Computed properties of RuNiGeSi (Pmn21)

RuNiGeSi was modelled from PdNiGeSi (Pmn21; itself made from NiGe by substitution) by replacing Pd by Ru.

Method
The geometry is from LDA (VASP, 500 eV cutoff) under symmetry constraints. Values from the machine-learned potential SevenNet-l3i5 follow a separate relaxation.

Computing times, on virtual CPUs of a shared server
Method | k-points | One run
LDA (VASP) | 11×7×6 | 4.4 min on 2 CPUs
revTPSS (VASP) | 11×7×6 | 4.7 min on 8 CPUs
SevenNet-l3i5 | n/a | under 1 s on 1 CPU
One run is the wall time to compute the 8-atom cell from scratch, at fixed geometry with those k-points, plus any analysis of its bands, orbitals and charges, which differs between methods.

The density of states is a broadened average over interpolated bands, and can be 20% or more from the value at the Fermi level itself. The orbitals' densities at the program's own Fermi level add up to more than the LDA density of states. Two such values in three are over 10% too low, and some by half. The properties listed below are for a state with no moment on Ni.

Structure
The crystal is orthorhombic (Pmn21). Its primitive cell in POSCAR format:
RuNiGeSi
1.0
3.0593 0 0
0 5.5001 0
0 0 6.1964
Si Ni Ge Ru
2 2 2 2
Direct
0 0.4342 0.0625
0.5 0.5658 0.5625
0.5 0.2546 0.3006
0 0.7454 0.8006
0.5 0.0548 0.9403
0 0.9452 0.4403
0 0.265 0.6966
0.5 0.735 0.1966

Properties
Formation energy (eV/atom): LDA gives −0.491, SevenNet-l3i5 gives −0.446
Volume per atom (Å³): LDA gives 13.03, SevenNet-l3i5 gives 13.75
Bulk modulus (GPa): SevenNet-l3i5 gives 179
Density of states at E_F (states/eV per atom): LDA gives 0.12

It has no band gap in LDA, and the states at the Fermi level are mainly Ru d and Ni d.

Stability
At 0 K, SevenNet-l3i5 finds no imaginary vibration in a supercell of 16 atoms.